Crystal record: BaHfSn2O7 (Imma)

This crystal was built from BaZrTi2O7 (Imma; itself made from Y2Mo2O7 by substitution) by replacing Zr by Hf, then replacing Ti by Sn.

How was it computed?
r2SCAN: meta-GGA DFT (our DFT code), gave the structure
HSE06: hybrid DFT (our DFT code), at the r2SCAN geometry
PBEsol: plane-wave DFT (our DFT code), relaxed for itself

Computing times, on virtual CPUs of a shared Intel Xeon (Granite Rapids) server
Method | k-points | One run
r2SCAN (our DFT code) | 6×6×6 | 2.1 min on 2 CPUs
r2SCAN (VASP) | 6×6×6 | not given
PBEsol (our DFT code) | 6×6×6 | 70 s on 2 CPUs
r2SCAN (our DFT code, second run) | 6×6×6 | 4 min on 2 CPUs
HSE06 (our DFT code) | 3×3×3 | 3.8 min on 4 CPUs
One run is the wall time to compute the 22-atom cell from scratch, at fixed geometry with those k-points, plus any analysis of its bands, orbitals and charges, which differs between methods.

A machine-learned potential finds that this structure, once disturbed, distorts and gains at least 52 meV per atom.

Where are the atoms?
{"space_group": "Imma (No. 74)", "abc_angstrom": [7.179, 7.53, 10.87], "angles": [90, 90, 90], "sites": [["O", "4e", 0, 0.25, 0.4254], ["O", "16j", 0.2326, 0.5498, 0.1138], ["O", "4e", 0, 0.25, 0.0677], ["O", "4e", 0, 0.25, 0.6796], ["Sn", "4a", 0, 0, 0], ["Sn", "4d", 0.25, 0.25, 0.75], ["Hf", "4b", 0, 0, 0.5], ["Ba", "4c", 0.25, 0.25, 0.25]]}

What is known of its stability?
At 0 K, the machine-learned potential PET-OMat-S finds it unstable, with imaginary vibration at the zone centre (down to 183i cm⁻¹).

What does the calculation predict?
Band gap (eV): r2SCAN gives 2.88, HSE06 gives 3.80, PBEsol gives 2.22
Formation energy (eV/atom): r2SCAN gives −2.514, PBEsol gives −2.362
Volume per atom (Å³): r2SCAN gives 13.36, PBEsol gives 13.27
Harmonic-mean electron mass (m_e): r2SCAN gives 0.338, PBEsol gives 0.309
Harmonic-mean hole mass (m_e): r2SCAN gives 0.99, PBEsol gives 1.03

In r2SCAN the gap is direct; the valence edge is mainly O p; the conduction edge is mainly Sn s and O s.